Tetragonal Nb3Ag4 from first principles

This crystal was built from Ta3Pt4 (I4/mmm) by replacing Ta by Nb, then replacing Pt by Ag.

VASP relaxed the cell in r2SCAN, with PBE PAW potentials (Nb_sv, Ag), a 450 eV cutoff, Gaussian smearing of 0.1 eV. A copy was also relaxed with PBEsol (VASP) and SG4 (VASP).

Computing times, on virtual CPUs of a shared Intel Xeon server
Method | k-points | One run
r2SCAN (VASP) | 11×11×11 | 3.6 min on 8 CPUs
PBEsol (VASP) | 11×11×11 | 2.3 min on 2 CPUs
SG4 (VASP) | 11×11×11 | 3.2 min on 2 CPUs
One run is the wall time to compute the 7-atom cell from scratch, at fixed geometry with those k-points, plus any analysis of its bands, orbitals and charges, which differs between methods.

A machine-learned potential finds that this structure, once disturbed, distorts and gains at least 32 meV per atom. SG4 is a GGA for solids, built on the semiclassical atom's expansion to fourth order. The density of states is a broadened average over interpolated bands, and can be 20% or more from the value at the Fermi level itself.

Method | Formation energy (eV/atom) | Volume per atom (Å³) | Density of states at E_F (states/eV per atom)
r2SCAN | 0.317 | 17.65 | 0.60
PBEsol | 0.278 | 17.12 | 0.65
SG4 | n/a | 17.13 | 0.65

It has no band gap in r2SCAN, and the states at the Fermi level are mainly Nb d. The machine-learned potential MACE-MPA-0 has no result, as its cell changes shape by over a third as it relaxes.

In r2SCAN it is unstable against its elements.

The crystal is tetragonal (I4/mmm). Its primitive cell in extended XYZ format, in Å:
7
Lattice="0 -3.4012 0 -3.4012 0 0 1.7006 -1.7006 -10.6821" pbc="T T T"
Nb 0 0 0
Nb -1.701 -1.701 -4.652
Nb 0 -3.401 -6.03
Ag -1.701 -1.701 -7.698
Ag 0 -3.401 -2.984
Ag -1.701 -1.701 -1.559
Ag 0 -3.401 -9.123